Relaxed structures: GaAlNSb

In GaAlNSb, every N atom was replaced by P or As. Each began in the structure of GaAlNSb, and the atoms and the lattice relaxed within its symmetry.

GaAlNSb (R3m), unstable to distortion according to a learned potential, relaxed in rev-vdW-DF2 (VASP):
{"group": "R3m", "cell": {"a": 3.159, "c": 25.802}, "sites": [["Al", "3a", 0, 0, 0.0504], ["Ga", "3a", 0, 0, 0.485], ["N", "3a", 0, 0, 0.1241], ["Sb", "3a", 0, 0, 0.5904]]}

GaAlPSb (R3m), relaxed in rev-vdW-DF2 (VASP):
{"group": "R3m", "cell": {"a": 4.136, "c": 20.331}, "sites": [["Al", "3a", 0, 0, 0.9918], ["Ga", "3a", 0, 0, 0.5069], ["P", "3a", 0, 0, 0.8752], ["Sb", "3a", 0, 0, 0.3761]]}

GaAlAsSb (R3m), relaxed in rev-vdW-DF2 (VASP):
{"group": "R3m", "cell": {"a": 4.224, "c": 20.676}, "sites": [["Al", "3a", 0, 0, 0.9948], ["As", "3a", 0, 0, 0.8751], ["Ga", "3a", 0, 0, 0.5046], ["Sb", "3a", 0, 0, 0.3755]]}
